CoNi3 (C2/m)

The starting structure is that of Ni (Fm-3m), with 1/4 of the Ni replaced by Co in one ordered arrangement.

Method
Structure relaxed by PBEsol in the program VASP. Also run on that structure: r2SCAN (Quantum ESPRESSO). Relaxed separately: the machine-learned potential MACE-MPA-0.

Computing times, on virtual CPUs of a shared AMD EPYC server
Method | k-points | One run
PBEsol (VASP) | 15×15×8 | not given
r2SCAN (Quantum ESPRESSO) | 15×15×8 | 32 min on 16 CPUs
MACE-MPA-0 | n/a | under 1 s on 1 CPU
One run is the wall time to compute the 4-atom cell from scratch, at fixed geometry with those k-points, plus any analysis of its bands, orbitals and charges, which differs between methods.

The density of states is a broadened average over interpolated bands, and can be 20% or more from the value at the Fermi level itself. Bulk CoNi3 was computed with parallel spins. At its relaxed geometry under PBEsol, the lower of two antiparallel starts ends about 60 meV per magnetic atom higher, and no other order was tried.

Structure
The crystal is monoclinic, C2/m (No. 12), with a = 8.127 Å, b = 2.439 Å, c = 4.245 Å, β = 99.8°. Its sites are Co 2d (0, 1/2, 1/2); Ni 2a (0, 0, 0), 4i (0.249, 0, 0.748).

Properties
Property | Method and value
Formation energy (eV/atom) | PBEsol gives −0.001, MACE-MPA-0 gives 0.002
Spin moment per atom (μB) | PBEsol gives 0.88, r2SCAN gives 0.97
Volume per atom (Å³) | PBEsol gives 10.37, MACE-MPA-0 gives 10.96
Bulk modulus (GPa) | MACE-MPA-0 gives 217
Density of states at E_F (states/eV per atom) | PBEsol gives 1.21, r2SCAN gives 1.10
Highest phonon at Γ (cm⁻¹) | PBEsol gives 306, MACE-MPA-0 gives 276

It has no band gap in PBEsol, and the states at the Fermi level are mainly Ni d and Co d. The force field EAM disagrees on the bulk modulus, giving 152 GPa. All-electron LDA in the program Elk has no result, as it failed a test of convergence.

Experiment
The measured saturation moment per atom is 0.9625 μB (Wollan et al., 1962; on samples of about this composition whose sites are disordered; it includes the orbital moment), while PBEsol gives 0.88 μB.

Stability
At 0 K, PBEsol finds no imaginary vibration at the zone centre.